Relaxed structures: Na3SbS4

In Na3SbS4, every Sb atom was replaced by As, Nb or Ta. Each began in the structure of Na3SbS4, and the atoms and the lattice relaxed within its symmetry.

Na3SbS4 (I-43m), relaxed in revTPSS (VASP):
{"group": "I-43m", "cell": {"a": 7.165}, "sites": [["Na", "6b", 0, 0, 0.5], ["S", "8c", 0.1902, 0.1902, 0.8098], ["Sb", "2a", 0, 0, 0]]}

Na3SbS4 (I-43m), relaxed in PBE (SIESTA):
{"group": "I-43m", "cell": {"a": 7.268}, "sites": [["Na", "6b", 0, 0, 0.5], ["S", "8c", 0.1906, 0.1906, 0.8094], ["Sb", "2a", 0, 0, 0]]}

Na3AsS4 (I-43m), relaxed in r2SCAN (VASP):
{"group": "I-43m", "cell": {"a": 7.025}, "sites": [["As", "2a", 0, 0, 0], ["Na", "6b", 0, 0, 0.5], ["S", "8c", 0.1791, 0.1791, 0.8209]]}

Na3AsS4 (I-43m), relaxed in PBEsol (Quantum ESPRESSO):
{"group": "I-43m", "cell": {"a": 7.0}, "sites": [["As", "2a", 0, 0, 0], ["Na", "6b", 0, 0, 0.5], ["S", "8c", 0.1811, 0.1811, 0.8189]]}

Na3AsS4 (I-43m), relaxed in revTPSS (VASP):
{"group": "I-43m", "cell": {"a": 7.054}, "sites": [["As", "2a", 0, 0, 0], ["Na", "6b", 0, 0, 0.5], ["S", "8c", 0.1798, 0.1798, 0.8202]]}

Na3AsS4 (I-43m), relaxed in PBE (SIESTA):
{"group": "I-43m", "cell": {"a": 7.138}, "sites": [["As", "2a", 0, 0, 0], ["Na", "6b", 0, 0, 0.5], ["S", "8c", 0.1811, 0.1811, 0.8189]]}

Na3NbS4 (I-43m), unstable to distortion according to a learned potential, relaxed in PBEsol (Quantum ESPRESSO):
{"group": "I-43m", "cell": {"a": 7.072}, "sites": [["Na", "6b", 0, 0, 0.5], ["Nb", "2a", 0, 0, 0], ["S", "8c", 0.1864, 0.1864, 0.8136]]}

Na3NbS4 (I-43m), unstable to distortion according to a learned potential, relaxed in revTPSS (VASP):
{"group": "I-43m", "cell": {"a": 7.126}, "sites": [["Na", "6b", 0, 0, 0.5], ["Nb", "2a", 0, 0, 0], ["S", "8c", 0.1858, 0.1858, 0.8142]]}

Na3NbS4 (I-43m), unstable to distortion according to a learned potential, relaxed in PBE (SIESTA):
{"group": "I-43m", "cell": {"a": 7.201}, "sites": [["Na", "6b", 0, 0, 0.5], ["Nb", "2a", 0, 0, 0], ["S", "8c", 0.1847, 0.1847, 0.8153]]}

Na3TaS4 (I-43m), unstable to distortion according to a learned potential, relaxed in PBEsol (Quantum ESPRESSO):
{"group": "I-43m", "cell": {"a": 7.084}, "sites": [["Na", "6b", 0, 0, 0.5], ["S", "8c", 0.1859, 0.1859, 0.8141], ["Ta", "2a", 0, 0, 0]]}

Na3TaS4 (I-43m), unstable to distortion according to a learned potential, relaxed in revTPSS (VASP):
{"group": "I-43m", "cell": {"a": 7.14}, "sites": [["Na", "6b", 0, 0, 0.5], ["S", "8c", 0.1851, 0.1851, 0.8149], ["Ta", "2a", 0, 0, 0]]}

Na3TaS4 (I-43m), unstable to distortion according to a learned potential, relaxed in PBE (SIESTA):
{"group": "I-43m", "cell": {"a": 7.204}, "sites": [["Na", "6b", 0, 0, 0.5], ["S", "8c", 0.184, 0.184, 0.816], ["Ta", "2a", 0, 0, 0]]}

Na3AsS4 (I-43m), held on the lattice of Na3SbS4, relaxed in r2SCAN (VASP):
{"group": "I-43m", "cell": {"a": 7.165}, "sites": [["As", "2a", 0, 0, 0], ["Na", "6b", 0, 0, 0.5], ["S", "8c", 0.1759, 0.1759, 0.8241]]}

Na3AsS4 (I-43m), held on the lattice of Na3SbS4, relaxed in PBEsol (Quantum ESPRESSO):
{"group": "I-43m", "cell": {"a": 7.115}, "sites": [["As", "2a", 0, 0, 0], ["Na", "6b", 0, 0, 0.5], ["S", "8c", 0.1784, 0.1784, 0.8216]]}

Na3AsS4 (I-43m), held on the lattice of Na3SbS4, relaxed in revTPSS (VASP):
{"group": "I-43m", "cell": {"a": 7.165}, "sites": [["As", "2a", 0, 0, 0], ["Na", "6b", 0, 0, 0.5], ["S", "8c", 0.1772, 0.1772, 0.8228]]}

Na3AsS4 (I-43m), held on the lattice of Na3SbS4, relaxed in PBE (SIESTA):
{"group": "I-43m", "cell": {"a": 7.268}, "sites": [["As", "2a", 0, 0, 0], ["Na", "6b", 0, 0, 0.5], ["S", "8c", 0.1782, 0.1782, 0.8218]]}
